In4Y2ScAlN8 (P3m1)

This crystal was built from In2GaAlN4 (P3m1; itself made from InN by substitution) by replacing Ga by Y, then replacing 50% of the Al by Sc in an ordered pattern. Its cell repeats the parent's along one axis only, so it is a superlattice, whose gap and energy can be far from those of a well-mixed alloy.

Method
We optimised the atoms and lattice with plane-wave PBEsol in Quantum ESPRESSO, keeping the symmetry. We then ran mBJ (VASP) on the result. For comparison we relaxed it with the machine-learned potential PET-OMat-S.

Computing times, on virtual CPUs of a shared server
Method | k-points | One run
PBEsol (Quantum ESPRESSO) | 8×8×1 | 3.7 min on 4 CPUs
mBJ (VASP) | 8×8×1 | not given
PET-OMat-S | n/a | under 1 s on 1 CPU
One run is the wall time to compute the 16-atom cell from scratch, at fixed geometry with those k-points, plus any analysis of its bands, orbitals and charges, which differs between methods.

Properties
Property | PBEsol | mBJ | PET-OMat-S
Band gap (eV) | 0.83 | 1.90 | n/a
Formation energy (eV/atom) | −0.751 | n/a | −0.692
Volume per atom (Å³) | 15.22 | n/a | 15.78
Bulk modulus (GPa) | n/a | n/a | 121

In PBEsol the gap is direct in this ordered cell; the valence edge is mainly N p; the conduction edge is mainly N s and In s.

Stability
At 0 K, PET-OMat-S finds no imaginary vibration in a supercell of 64 atoms.

Structure
The crystal is trigonal (P3m1). Its primitive cell in POSCAR format:
In4Y2ScAlN8
1.0
3.5392 0 0
-1.7696 3.065 0
0 0 22.4508
N Sc Al Y In
8 1 1 2 4
Direct
0 0 0.215
0 0 0.722
0.6667 0.3333 0.089
0.6667 0.3333 0.5962
0 0 0.4696
0 0 0.9634
0.6667 0.3333 0.35
0.6667 0.3333 0.858
0 0 0.3768
0 0 0.8799
0.6667 0.3333 0.248
0.6667 0.3333 0.7554
0 0 0.1189
0 0 0.626
0.6667 0.3333 0.9923
0.6667 0.3333 0.4995

Y has 4 N at 2.17 to 2.30 Å; Sc has 4 N at 2.08 to 2.13 Å; Al has 4 N at 1.87 to 2.10 Å.